Computed properties of Pb2MgZnSe4 (Pmmm)

Pb2MgZnSe4 was built from Pb2CdZnSe4 (Pmmm; itself made from PbCdTe2 by substitution) by replacing Cd by Mg.

Structure relaxed by r2SCAN in the program VASP. Relaxed separately: PBEsol (VASP), the machine-learned potential MACE-MPA-0 and vdW-DF2 (VASP).

Computing times, on virtual CPUs of a shared Intel Xeon server
Method | k-points | One run
r2SCAN (VASP) | 10×7×5 | not given
r2SCAN (GPAW) | 10×7×5 | 4.2 min on 8 CPUs
PBEsol (VASP) | 10×7×5 | not given
vdW-DF2 (VASP) | 10×7×5 | not given
revTPSS (VASP) | 10×7×5 | not given
HSE06 (VASP) | 8×6×4 | not given
MACE-MPA-0 | n/a | under 1 s on 1 CPU
One run is the wall time to compute the 8-atom cell from scratch, at fixed geometry with those k-points, plus any analysis of its bands, orbitals and charges, which differs between methods. HSE06 (VASP) takes its exact exchange from every second k-point along each axis.

A machine-learned potential finds that this structure, once disturbed, distorts and gains at least 97 meV per atom. vdW-DF2 is the second nonlocal van der Waals functional, made for molecules. The density of states is a broadened average over interpolated bands, and can be 20% or more from the value at the Fermi level itself.

The crystal is orthorhombic (Pmmm). Its primitive cell in JSON:
{"lattice_angstrom": [[4.1474, 0.0, 0.0], [0.0, 5.8429, 0.0], [0.0, 0.0, 8.2961]], "species": ["Zn", "Se", "Se", "Se", "Se", "Mg", "Pb", "Pb"], "fractional": [[0.0, 0.0, 0.0], [0.0, 0.5, 0.0], [0.5, 0.0, 0.2462], [0.0, 0.5, 0.5], [0.5, 0.0, 0.7538], [0.0, 0.0, 0.5], [0.5, 0.5, 0.2479], [0.5, 0.5, 0.7521]]}

Method | Formation energy (eV/atom) | Volume per atom (Å³) | Density of states at E_F (states/eV per atom)
r2SCAN | −0.663 | 25.13 | 0.13
PBEsol | −0.537 | 24.42 | 0.16
MACE-MPA-0 | −0.559 | 25.59 | n/a
vdW-DF2 | −0.615 | 28.51 | 0.30

It has no band gap in r2SCAN, and the states at the Fermi level are mainly Se p and Pb s. It has none in HSE06 either.

At 0 K, MACE-MPA-0 finds it unstable, with imaginary vibration at the zone centre (down to 92i cm⁻¹).